Crystal record: LuMn5Sn (Pnma)

The starting structure is that of LuNi5Sn (Pnma), with Ni replaced by Mn.

Method
VASP relaxed the atoms and the lattice in PBE, with PBE PAW potentials (Mn_pv, Sn_d, Lu_3), a 520 eV cutoff, Gaussian smearing of 0.1 eV and 3×6×3 k-points along the computed cell's own vectors. The spins are collinear and spin–orbit coupling is left out, so no moment has an orbital part. An atom's moment is the part within a sphere round it, so the atoms' moments needn't add up to the cell's. In a test, such moments on V to Ni lay typically 0.2 to 0.4 μB from measured ordered moments.

Computing times, on virtual CPUs of a shared server
Method | k-points | Work | Runs | Total CPU time
PBE (VASP) | 3×6×3 | 1 cell of 28 atoms, relaxed | 4 | 12 h
A total includes any relaxation, mostly from another method's geometry, and further runs for band edges, spin states, other properties or references, whose cells and meshes can differ.

The PBE formation energy is against the pure elements, each relaxed by the same method, and has no fitted corrections. In a test on known compounds, such values lay typically 0.05 eV per atom from measured enthalpies, and over 0.18 in one case of ten. It doesn't show whether the crystal is stable against other compounds.

Structure
The crystal is orthorhombic, Pnma (No. 62), with a = 8.115 Å, b = 4.977 Å, c = 10.446 Å. These and the sites are of the conventional cell, and the computed one has 28 atoms.

Element | Site | Position | Spin moment in PBE (μB)
Mn | 4c | 0.0870, 1/4, 0.4726 | 2.12
Mn | 4c | 0.1980, 1/4, 0.2481 | 1.63
Mn | 4c | 0.4398, 1/4, 0.3883 | 2.61
Mn | 8d | 0.0661, 0.0039, 0.6805 | −1.88
Sn | 4c | 0.1317, 3/4, 0.1392 | −0.03
Lu | 4c | 0.2468, 1/4, 0.9368 | −0.01

Results
Net spin moment of the 28-atom cell: PBE gives 10.47 μB
Formation energy: PBE gives −0.028 eV/atom
Volume: PBE gives 15.07 Å³ per atom

In PBE the state given has antiparallel spins that don't cancel, and no gap or one of under 0.1 eV. Its spins started with sizes of 4 μB on Mn. The crystal was relaxed from a start with parallel spins. No other order was tried, so the true one is left open. The relaxation kept the symmetry of the atoms and their starting spins. Any distortions of under 0.02 Å were then averaged out.